Relaxed structures: Ni2Al5

Biaxial strain was applied to Ni2Al5 in the (0001) plane. Positive strain is tensile. Indices refer to the conventional cell of the ordered crystal (R-3m). On the cubic axes of the simpler crystal in which Al and Ni aren't told apart, (0001) is of the type {111}. The atoms and the rest of the lattice relaxed, so that the only stress is the imposed one.

Ni2Al5 (R-3m), -0.8% biaxial strain in the (0001) plane, relaxed in LDA (VASP):
{"group": "R-3m", "cell": {"a": 2.768, "c": 42.549}, "sites": [["Al", "3b", 0, 0, 0.5], ["Al", "6c", 0, 0, 0.2205], ["Al", "6c", 0, 0, 0.3606], ["Ni", "6c", 0, 0, 0.0703]]}

Ni2Al5 (R-3m), +0.8% biaxial strain in the (0001) plane, relaxed in LDA (VASP):
{"group": "R-3m", "cell": {"a": 2.813, "c": 42.161}, "sites": [["Al", "3b", 0, 0, 0.5], ["Al", "6c", 0, 0, 0.2205], ["Al", "6c", 0, 0, 0.3608], ["Ni", "6c", 0, 0, 0.0704]]}

Ni2Al5 (R-3m), +1.6% biaxial strain in the (0001) plane, relaxed in LDA (VASP):
{"group": "R-3m", "cell": {"a": 2.835, "c": 42.02}, "sites": [["Al", "3b", 0, 0, 0.5], ["Al", "6c", 0, 0, 0.2206], ["Al", "6c", 0, 0, 0.3608], ["Ni", "6c", 0, 0, 0.0704]]}

Ni2Al5 (R-3m), +1.6% biaxial strain in the (0001) plane, other dimensions held, relaxed in LDA (VASP):
{"group": "R-3m", "cell": {"a": 2.835, "c": 42.333}, "sites": [["Al", "3b", 0, 0, 0.5], ["Al", "6c", 0, 0, 0.2207], ["Al", "6c", 0, 0, 0.3609], ["Ni", "6c", 0, 0, 0.0704]]}
